Relaxed structures: Sb2S3

In a sheet of Sb2S3, a fraction x of the Sb atoms was replaced by Bi. Every composition used one cell of 10 atoms with 4 of these sites, and the atoms and the in-plane lattice relaxed.

A sheet of BiSb3S6, relaxed in PBE:
10
Lattice="10.8303 0 0 0 3.9115 0 0 0 18.2172" pbc="T T F"
S 3.382 0.978 6.533
Sb 4.972 2.934 7.382
S 0.464 2.934 7.475
Sb 1.741 0.978 8.59
S 6.842 0.978 8.613
S 3.937 2.934 9.593
Bi 9.147 2.934 9.603
Sb 5.811 0.978 10.845
S 10.491 0.978 10.75
S 7.366 2.934 11.702

A sheet of BiSbS3, relaxed in PBE:
10
Lattice="10.7177 0 0 0 3.9532 0 0 0 18.3672" pbc="T T F"
S 3.3 0.988 6.506
Bi 4.94 2.965 7.425
S 0.414 2.965 7.55
Sb 1.72 0.988 8.623
S 6.833 0.988 8.705
S 3.844 2.965 9.715
Bi 9.092 2.965 9.735
S 10.45 0.988 10.85
Sb 5.736 0.988 10.922
S 7.26 2.965 11.806

A sheet of Bi3SbS6, relaxed in PBE:
10
Lattice="10.6506 0 0 0 3.9968 0 0 0 18.5172" pbc="T T F"
S 3.378 0.999 6.552
Bi 4.959 2.998 7.496
S 0.246 2.998 7.619
Bi 1.629 0.999 8.694
S 6.878 0.999 8.724
S 3.813 2.998 9.801
Sb 8.98 2.998 9.839
S 10.272 0.999 10.902
Bi 5.745 0.999 11.014
S 7.353 2.998 11.944

A sheet of Bi2S3, relaxed in PBE:
10
Lattice="10.4151 0 0 0 4.0338 0 0 0 18.6297" pbc="T T F"
S 3.381 1.008 6.499
Bi 4.878 3.025 7.504
S 0.135 3.025 7.623
Bi 1.576 1.008 8.676
S 6.766 1.008 8.858
S 3.649 3.025 9.772
Bi 8.839 3.025 9.954
S 10.28 1.008 11.006
Bi 5.537 1.008 11.125
S 7.034 3.025 12.13
